Relaxed structures: ScPt7

In ScPt7, every Sc atom was replaced by Y, Zr, Lu or Hf. Each began in the structure of ScPt7, and the atoms and the lattice relaxed within its symmetry.

ScPt7 (Fm-3m), relaxed in PBEsol (VASP):
{"group": "Fm-3m", "cell": {"a": 7.872}, "sites": [["Pt", "4b", 0, 0, 0.5], ["Pt", "24d", 0, 0.25, 0.25], ["Sc", "4a", 0, 0, 0]]}

ScPt7 (Fm-3m), relaxed in LDA (GPAW):
{"group": "Fm-3m", "cell": {"a": 7.814}, "sites": [["Pt", "4b", 0, 0, 0.5], ["Pt", "24d", 0, 0.25, 0.25], ["Sc", "4a", 0, 0, 0]]}

YPt7 (Fm-3m), relaxed in PBEsol (VASP):
{"group": "Fm-3m", "cell": {"a": 7.974}, "sites": [["Pt", "4b", 0, 0, 0.5], ["Pt", "24d", 0, 0.25, 0.25], ["Y", "4a", 0, 0, 0]]}

ZrPt7 (Fm-3m), relaxed in PBEsol (VASP):
{"group": "Fm-3m", "cell": {"a": 7.917}, "sites": [["Pt", "4b", 0, 0, 0.5], ["Pt", "24d", 0, 0.25, 0.25], ["Zr", "4a", 0, 0, 0]]}

LuPt7 (Fm-3m), relaxed in PBEsol (VASP):
{"group": "Fm-3m", "cell": {"a": 7.943}, "sites": [["Lu", "4a", 0, 0, 0], ["Pt", "4b", 0, 0, 0.5], ["Pt", "24d", 0, 0.25, 0.25]]}

HfPt7 (Fm-3m), relaxed in PBEsol (VASP):
{"group": "Fm-3m", "cell": {"a": 7.901}, "sites": [["Hf", "4a", 0, 0, 0], ["Pt", "4b", 0, 0, 0.5], ["Pt", "24d", 0, 0.25, 0.25]]}

HfPt7 (Fm-3m), relaxed in LDA (GPAW):
{"group": "Fm-3m", "cell": {"a": 7.849}, "sites": [["Hf", "4a", 0, 0, 0], ["Pt", "4b", 0, 0, 0.5], ["Pt", "24d", 0, 0.25, 0.25]]}

YPt7 (Fm-3m), held on the lattice of ScPt7, relaxed in r2SCAN (VASP):
{"group": "Fm-3m", "cell": {"a": 7.931}, "sites": [["Pt", "4b", 0, 0, 0.5], ["Pt", "24d", 0, 0.25, 0.25], ["Y", "4a", 0, 0, 0]]}

YPt7 (Fm-3m), held on the lattice of ScPt7, relaxed in PBEsol (VASP):
{"group": "Fm-3m", "cell": {"a": 7.873}, "sites": [["Pt", "4b", 0, 0, 0.5], ["Pt", "24d", 0, 0.25, 0.25], ["Y", "4a", 0, 0, 0]]}
